Crystal record: MgHgF2 (R-3m)

MgHgF2 was modelled from MgHgCl2 (C2/m) by replacing Cl by F.

The geometry is from r2SCAN+rVV10 (our DFT code, 500 eV cutoff) under symmetry constraints. Single-point runs followed with RPA@r2SCAN (VASP). Values from rVV10 (our DFT code) follow a separate relaxation.

Computing times, on virtual CPUs of a shared AMD EPYC server
Method | k-points | One run
r2SCAN+rVV10 (our DFT code) | 14×14×14 | 59 s on 1 CPU
rVV10 (our DFT code) | 14×14×14 | 37 s on 1 CPU
r2SCAN+SOC (our DFT code) | 14×14×14 | 74 s on 2 CPUs
HSE06 (our DFT code) | 13×13×13 | 37 s on 12 CPUs
RPA@r2SCAN (VASP) | n/a | not given
One run is the wall time to compute the 4-atom cell from scratch, at fixed geometry with those k-points, plus any analysis of its bands, orbitals and charges, which differs between methods. The RPA's time for a cell covers about twenty starts of its program, on the primitive cell and several k-meshes, which count as one run.

The RPA's numerical error is about 5 meV per atom in a crystal with a clear gap and 15 in one without, or at times three times that, so it doesn't resolve smaller differences. The density of states is a broadened average over interpolated bands, and can be 20% or more from the value at the Fermi level itself.

The crystal is trigonal (R-3m). Its primitive cell in extended XYZ format, in Å:
4
Lattice="2.6935 -1.5552 -0.0244 2.6935 1.5552 -0.0244 -1.7256 0 7.7459" pbc="T T T"
Mg 0 0 0
F 0.062 0 6.821
F 3.6 0 0.876
Hg 1.831 0 3.849

Property | r2SCAN+rVV10 | rVV10 | RPA@r2SCAN
Formation energy (eV/atom) | −2.727 | −2.621 | −2.676
Volume per atom (Å³) | 16.19 | 17.02 | n/a
Bulk modulus (GPa) | 31 | 29 | n/a
Density of states at E_F (states/eV per atom) | 0.05 | 0.06 | n/a
Shear modulus (GPa) | 13 | 11 | n/a
Highest phonon at Γ (cm⁻¹) | n/a | 409 | n/a

It has no band gap in r2SCAN+rVV10, and the states at the Fermi level are mainly Hg s and Hg p.

At 0 K, rVV10 finds no imaginary vibration at the zone centre.